Relaxed structures: Ga2AlP2Sb

Films of Ga2AlP2Sb with (11-20) faces were cut to different thicknesses. Each has the bulk's composition, and bare surfaces. Indices refer to the conventional cell of the ordered crystal (P3m1). The in-plane lattice was held at the bulk's, and all atoms relaxed.

The (11-20) surface of Ga2AlP2Sb (P3m1), 4.1 Å film, relaxed in PBE (VASP):
12
Lattice="9.9604 0 0 0 7.0285 0 0 0 15.0296" pbc="T T F"
Sb 5.694 6.034 5.962
P 9.048 1.405 6.443
P 2.3 3.651 6.458
Ga 6.866 1.031 7.245
Ga 3.341 5.647 7.176
Al 0.143 3.317 7.31
Al 0.143 6.832 7.72
Ga 6.866 4.545 7.784
Ga 3.341 2.133 7.854
P 2.3 0.137 8.571
P 9.048 4.92 8.587
Sb 5.694 2.52 9.067

The (11-20) surface of Ga2AlP2Sb (P3m1), 6.1 Å film, relaxed in PBE (VASP):
18
Lattice="9.9604 0 0 0 7.0285 0 0 0 17.0592" pbc="T T F"
Sb 5.831 5.761 6.019
P 9.256 1.195 6.43
P 2.358 3.538 6.401
Ga 6.938 1.013 6.764
Ga 3.291 5.66 6.899
Al 0.109 3.328 6.994
P 2.332 0.133 8.53
Al 9.876 0.176 8.53
Ga 2.967 2.518 8.53
Sb 5.668 2.526 8.53
P 9.078 4.877 8.53
Ga 6.645 5.006 8.53
Al 0.109 3.328 10.065
Ga 3.291 5.66 10.16
Ga 6.938 1.013 10.295
P 9.256 1.195 10.629
P 2.358 3.538 10.658
Sb 5.831 5.761 11.04

The (11-20) surface of Ga2AlP2Sb (P3m1), 8.1 Å film, relaxed in PBE (VASP):
24
Lattice="9.9604 0 0 0 7.0285 0 0 0 19.0888" pbc="T T F"
Sb 5.784 5.788 5.883
P 9.256 1.199 6.447
P 2.396 3.518 6.464
Ga 6.949 0.933 6.82
Ga 3.328 5.634 7.017
Al 0.173 3.279 7.136
Ga 6.727 4.881 8.258
Al 9.876 0.114 8.467
Ga 3.069 2.424 8.485
P 2.32 0.096 8.585
Sb 5.745 2.451 8.586
P 9.12 4.825 8.591
P 9.12 1.311 10.498
P 2.32 3.61 10.503
Sb 5.745 5.966 10.503
Al 9.876 3.629 10.621
Ga 3.069 5.938 10.604
Ga 6.727 1.367 10.831
Al 0.173 6.793 11.953
Ga 3.328 2.119 12.072
Ga 6.949 4.447 12.269
P 2.396 0.004 12.624
P 9.256 4.713 12.642
Sb 5.784 2.273 13.206
